Triclinic CaSbO4 from first principles

The starting structure is a calculated one from the Alexandria database (agm002301175).

Method
Structure relaxed by HSE06 in our DFT code. Also run on that structure: TASK (VASP). Relaxed separately: r2SCAN (our DFT code) and the machine-learned potential MACE-MPA-0.

Computing times, on virtual CPUs of a shared AMD EPYC server
Method | k-points | One run
HSE06 (our DFT code) | 5×5×4 | 2.2 min on 2 CPUs
HSE06 (VASP) | 3×3×3 | not given
r2SCAN (our DFT code) | 5×5×4 | 92 s on 1 CPU
TASK (VASP) | 5×5×4 | not given
HSEsol (VASP) | 3×3×2 | not given
MACE-MPA-0 | n/a | under 1 s on 1 CPU
One run is the wall time to compute the 12-atom cell from scratch, at fixed geometry with those k-points, plus any analysis of its bands, orbitals and charges, which differs between methods. Semilocal runs correct the energies, forces and stresses of HSE06 (VASP) for a coarse k-mesh, and a single run's time leaves them out.

Spin-orbit coupling is left out of the properties listed below, though the crystal holds Sb. TASK is a meta-GGA for band gaps, whose exchange depends strongly on the kinetic energy density, with LDA correlation.

Structure
The crystal is triclinic, P-1 (No. 2), with a = 5.213 Å, b = 5.559 Å, c = 6.218 Å, α = 74.3°, β = 79.3°, γ = 84.7°. Its sites are O 2i (0.018, 0.154, 0.115), 2i (0.168, 0.354, 0.646), 2i (0.455, 0.770, 0.048), 2i (0.490, 0.067, 0.387); Ca 2i (0.211, 0.421, 0.268); Sb 2i (0.271, 0.067, 0.857). Ca has 6 O at 2.25 to 2.74 Å; Sb has 6 O at 1.88 to 2.03 Å.

Properties
Property | Method and value
Band gap (eV) | HSE06 gives 4.54, r2SCAN gives 3.31, TASK gives 4.04
Formation energy (eV/atom) | HSE06 gives −1.894, r2SCAN gives −2.046, MACE-MPA-0 gives −2.056
Volume per atom (Å³) | HSE06 gives 14.19, r2SCAN gives 14.21, MACE-MPA-0 gives 14.75
Bulk modulus (GPa) | MACE-MPA-0 gives 91
Harmonic-mean electron mass (m_e) | r2SCAN gives 0.783, TASK gives 1.371
Shear modulus (GPa) | MACE-MPA-0 gives 36
Debye temperature from elasticity (K) | MACE-MPA-0 gives 396

In HSE06 the gap is direct; the valence edge is mainly O p; the conduction edge is mainly Sb s, O p and O s. r2SCAN+D4 in our DFT code has no result, as its dispersion term jumps near this geometry.

Stability
At 0 K, PBEsol in our DFT code finds no imaginary vibration at the zone centre.